Relaxed structures: InAl4N5

In InAl4N5, a fraction x of the Al atoms was replaced by Ga. Every composition used one cell of 20 atoms with 8 of these sites, and the atoms and the lattice relaxed.

InAl4N5 (C2/m), relaxed in PBEsol (VASP):
{"group": "C2/m", "cell": {"a": 5.102, "b": 2.946, "c": 12.267, "beta": 97.97}, "sites": [["Al", "4i", 0.0959, 0.5, 0.7872], ["Al", "4i", 0.1986, 0, 0.5957], ["In", "2a", 0, 0, 0], ["N", "2d", 0, 0.5, 0.5], ["N", "4i", 0.1028, 0, 0.3088], ["N", "4i", 0.207, 0.5, 0.1216]]}

InGa4N5 (C2/m), relaxed in PBEsol (VASP):
{"group": "C2/m", "cell": {"a": 5.277, "b": 3.048, "c": 12.609, "beta": 98.0}, "sites": [["Ga", "4i", 0.0969, 0.5, 0.791], ["Ga", "4i", 0.199, 0, 0.597], ["In", "2a", 0, 0, 0], ["N", "2d", 0, 0.5, 0.5], ["N", "4i", 0.1023, 0, 0.3062], ["N", "4i", 0.2049, 0.5, 0.1151]]}
